Relaxed structures: SrAg2S2

In SrAg2S2, a fraction x of the Sr atoms was replaced by Ba. Every composition used one cell of 10 atoms with 2 of these sites, and the atoms and the lattice relaxed.

SrAg2S2 (started in P-3m1), relaxed in AM05 (VASP):
{"group": "C2/m", "cell": {"a": 7.333, "b": 4.234, "c": 6.912, "beta": 90.01}, "sites": [["Ag", "4i", 0.1666, 0.5, 0.6252], ["S", "4i", 0.1667, 0.5, 0.2438], ["Sr", "2a", 0, 0, 0]]}

SrAg2S2 (P-3m1), relaxed in HSE12 (our DFT code):
{"group": "P-3m1", "cell": {"a": 4.297, "c": 7.009}, "sites": [["Ag", "2d", "1/3", "2/3", 0.6244], ["S", "2d", "1/3", "2/3", 0.2396], ["Sr", "1a", 0, 0, 0]]}

BaSrAg4S4 (C2/m), relaxed in PBEsol (our DFT code):
{"group": "C2/m", "cell": {"a": 15.838, "b": 4.265, "c": 7.392, "beta": 117.81}, "sites": [["Ag", "4i", 0.1859, 0, 0.5187], ["Ag", "4i", 0.1878, 0.5, 0.0222], ["Ba", "2a", 0, 0, 0], ["S", "4i", 0.1245, 0, 0.786], ["S", "4i", 0.126, 0.5, 0.2986], ["Sr", "2d", 0, 0.5, 0.5]]}

BaSrAg4S4 (C2/m), relaxed in r2SCAN (our DFT code):
{"group": "C2/m", "cell": {"a": 16.113, "b": 4.338, "c": 7.521, "beta": 117.81}, "sites": [["Ag", "4i", 0.1883, 0, 0.8556], ["Ag", "4i", 0.1899, 0.5, 0.3554], ["Ba", "2a", 0, 0, 0], ["S", "4i", 0.1231, 0, 0.4625], ["S", "4i", 0.1246, 0.5, 0.9509], ["Sr", "2d", 0, 0.5, 0.5]]}

BaSrAg4S4 (C2/m), relaxed in AM05 (VASP):
{"group": "C2/m", "cell": {"a": 15.883, "b": 4.278, "c": 7.414, "beta": 117.81}, "sites": [["Ag", "4i", 0.1863, 0, 0.519], ["Ag", "4i", 0.1882, 0.5, 0.0225], ["Ba", "2a", 0, 0, 0], ["S", "4i", 0.125, 0, 0.7866], ["S", "4i", 0.1264, 0.5, 0.2988], ["Sr", "2d", 0, 0.5, 0.5]]}

BaSrAg4S4 (C2/m), relaxed in HSE12 (our DFT code):
{"group": "C2/m", "cell": {"a": 16.109, "b": 4.351, "c": 7.54, "beta": 117.89}, "sites": [["Ag", "4i", 0.1873, 0, 0.8547], ["Ag", "4i", 0.1887, 0.5, 0.3544], ["Ba", "2a", 0, 0, 0], ["S", "4i", 0.1229, 0, 0.4618], ["S", "4i", 0.1242, 0.5, 0.951], ["Sr", "2d", 0, 0.5, 0.5]]}

BaSrAg4S4 (C2/m), relaxed in LDA (SIESTA):
{"group": "C2/m", "cell": {"a": 15.692, "b": 4.237, "c": 7.343, "beta": 117.87}, "sites": [["Ag", "4i", 0.1862, 0, 0.8528], ["Ag", "4i", 0.1874, 0.5, 0.3537], ["Ba", "2a", 0, 0, 0], ["S", "4i", 0.124, 0, 0.4628], ["S", "4i", 0.1256, 0.5, 0.9525], ["Sr", "2d", 0, 0.5, 0.5]]}

BaAg2S2 (P-3m1), relaxed in HSE06 (our DFT code):
{"group": "P-3m1", "cell": {"a": 4.397, "c": 7.235}, "sites": [["Ag", "2d", "1/3", "2/3", 0.6248], ["Ba", "1a", 0, 0, 0], ["S", "2d", "1/3", "2/3", 0.2547]]}

BaAg2S2 (started in P-3m1), relaxed in HSE12 (our DFT code):
{"group": "C2/m", "cell": {"a": 7.614, "b": 4.396, "c": 7.234, "beta": 90.01}, "sites": [["Ag", "4i", 0.1668, 0.5, 0.3756], ["Ba", "2a", 0, 0, 0], ["S", "4i", 0.1666, 0.5, 0.7457]]}

BaAg2S2 (started in P-3m1), relaxed in LDA (SIESTA):
{"group": "C2/m", "cell": {"a": 7.404, "b": 4.276, "c": 7.06, "beta": 90.04}, "sites": [["Ag", "4i", 0.1664, 0.5, 0.6271], ["Ba", "2a", 0, 0, 0], ["S", "4i", 0.1668, 0.5, 0.2579]]}
